Hexagonal CaHgAs from first principles

The starting structure is that of CaAgAs (P-62m), with Ag replaced by Hg.

PBEsol: plane-wave DFT (VASP), gave the structure
PET-OMAD-S: machine-learned potential, relaxed for itself

Computing times, on virtual CPUs of a shared server
Method | k-points | One run
PBEsol (VASP) | 5×5×8 | 2.8 min on 1 CPU
PET-OMAD-S | n/a | under 1 s on 1 CPU
One run is the wall time to compute the 9-atom cell from scratch, at fixed geometry with those k-points, plus any analysis of its bands, orbitals and charges, which differs between methods.

A machine-learned potential finds that this structure, once disturbed, distorts and gains at least 6 meV per atom. The density of states is a broadened average over interpolated bands, and can be 20% or more from the value at the Fermi level itself. The k-mesh alone can make changes of about 3% in the density of states, so its trend here is hardly resolved.

The crystal is hexagonal, P-62m (No. 189), with a = 7.618 Å, c = 4.220 Å. Its sites are Ca 3g (0, 0.5980, 1/2); As 1b (0, 0, 1/2), 2c (1/3, 2/3, 0); Hg 3f (0, 0.2572, 0).

Formation energy (eV/atom): PBEsol gives −0.666, PET-OMAD-S gives −0.674
Volume per atom (Å³): PBEsol gives 23.56, PET-OMAD-S gives 23.32
Bulk modulus (GPa): PET-OMAD-S gives 52
Density of states within 0.4 eV of E_F (states/eV per atom): PBEsol gives 0.39

It has no band gap in PBEsol.

At 0 K, PET-OMAD-S finds no imaginary vibration in a supercell of 18 atoms.